Relaxed structures from a DFT study of SiGe (F-43m) with Sn on 3.12% of the Ge sites (7.3×10²⁰ cm⁻³); ordered alloy, periodic array of neutral dopants, at the undoped r2SCAN lattice

They can include metastable forms, forms that only their symmetry keeps from distorting, and reference structures, such as a clean host or a free molecule. Many lattices were held, and may come from another functional.

A doped cell (31 Ge, 32 Si and 1 Sn atoms), relaxed in r2SCAN on the undoped crystal's lattice:
64
Lattice="11.0936 0 0 0 11.0936 0 0 0 11.0936" pbc="T T T"
Sn 0.005 0.001 0
Ge 5.55 0.005 0.002
Ge 2.798 2.799 0.002
Ge 8.3 2.797 0
Ge 0.003 5.551 0.006
Ge 5.553 5.551 0.004
Ge 2.799 8.298 0
Ge 8.299 8.3 0.002
Si 6.935 1.389 1.389
Si 4.175 4.174 1.387
Si 9.709 4.162 1.388
Si 1.39 6.936 1.39
Si 6.926 6.926 1.391
Si 4.164 9.71 1.386
Si 1.464 1.463 1.464
Si 9.636 9.634 1.461
Ge 2.799 0.002 2.798
Ge 8.3 0 2.796
Ge 0.002 2.797 2.797
Ge 5.548 2.775 2.776
Ge 2.776 5.548 2.775
Ge 8.322 5.546 2.776
Ge -0.001 8.299 2.798
Ge 5.547 8.321 2.776
Si 4.175 1.387 4.174
Si 9.71 1.385 4.163
Si 1.388 4.173 4.174
Si 6.935 4.161 4.162
Si 4.162 6.934 4.162
Si 9.71 6.922 4.174
Si 1.388 9.709 4.163
Si 6.924 9.708 4.173
Ge 2.776 2.775 5.548
Ge 8.322 2.775 5.546
Ge 2.777 8.321 5.546
Ge 8.321 8.32 5.548
Ge 0.005 0.002 5.551
Ge 5.554 0.004 5.551
Ge 5.548 5.547 5.552
Ge 0.006 5.551 5.551
Si 1.389 1.389 6.935
Si 6.926 1.391 6.926
Si 4.16 4.16 6.936
Si 9.709 4.174 6.922
Si 1.392 6.925 6.925
Si 6.936 6.935 6.936
Si 4.175 9.709 6.921
Si 9.709 9.708 6.933
Ge 2.798 0 8.298
Ge 8.3 0.002 8.299
Ge 0 2.797 8.299
Ge 5.546 2.776 8.322
Ge 2.776 5.546 8.322
Ge 8.322 5.548 8.321
Ge 0.002 8.298 8.298
Ge 5.548 8.321 8.321
Si 9.635 1.462 9.634
Si 1.465 9.631 9.631
Si 4.162 1.387 9.709
Si 1.385 4.164 9.71
Si 6.924 4.173 9.709
Si 4.175 6.922 9.708
Si 9.709 6.934 9.71
Si 6.933 9.709 9.708
